Crystal record: BiSb2GaTe6 (P1)

The starting structure is that of BiSbTe3 (R3m), with 1/2 of the Bi replaced by Ga in one ordered arrangement.

How was it computed?
rVV10: plane-wave DFT (our DFT code), gave the structure
HSE06: hybrid DFT (VASP), at the rVV10 geometry
r2SCAN+rVV10: meta-GGA DFT (VASP), at the rVV10 geometry

Computing times, on virtual CPUs of a shared AMD EPYC server
Method | k-points | One run
rVV10 (our DFT code) | 8×5×3 | 1.8 min on 2 CPUs
r2SCAN+rVV10 (VASP) | 8×5×3 | not given
v2-sregTM (VASP) | 8×5×3 | not given
HSE06 (VASP) | 4×3×2 | not given
HSE12s (VASP) | 4×3×2 | not given
One run is the wall time to compute the 10-atom cell from scratch, at fixed geometry with those k-points, plus any analysis of its bands, orbitals and charges, which differs between methods.

Spin-orbit coupling is left out of the properties listed below, though the crystal holds Bi, Sb and Te. The geometry comes from the rVV10 functional, which tends to make lattice constants too large, by up to about 3%.

Where are the atoms?
{"space_group": "P1 (No. 1)", "abc_angstrom": [4.375, 7.551, 10.595], "angles": [78.9, 87.5, 88.08], "sites": [["Ga", "1a", 0.9262, 0.4463, 0.7559], ["Sb", "1a", 0.001, 0.6113, 0.1749], ["Sb", "1a", 0.4987, 0.0906, 0.2254], ["Te", "1a", 0.0017, 0.9891, 0.0159], ["Te", "1a", 0.0261, 0.7887, 0.6295], ["Te", "1a", 0.9764, 0.2165, 0.3791], ["Te", "1a", 0.5962, 0.4763, 0.9824], ["Te", "1a", 0.4466, 0.2878, 0.6607], ["Te", "1a", 0.5212, 0.7067, 0.3569], ["Bi", "1a", 0.506, 0.8866, 0.8192]]}

What does the calculation predict?
Property | Method and value
Band gap (eV) | rVV10 gives 0.20, HSE06 gives 0.61, r2SCAN+rVV10 gives 0.34
Formation energy (eV/atom) | rVV10 gives −0.152
Volume per atom (Å³) | rVV10 gives 34.30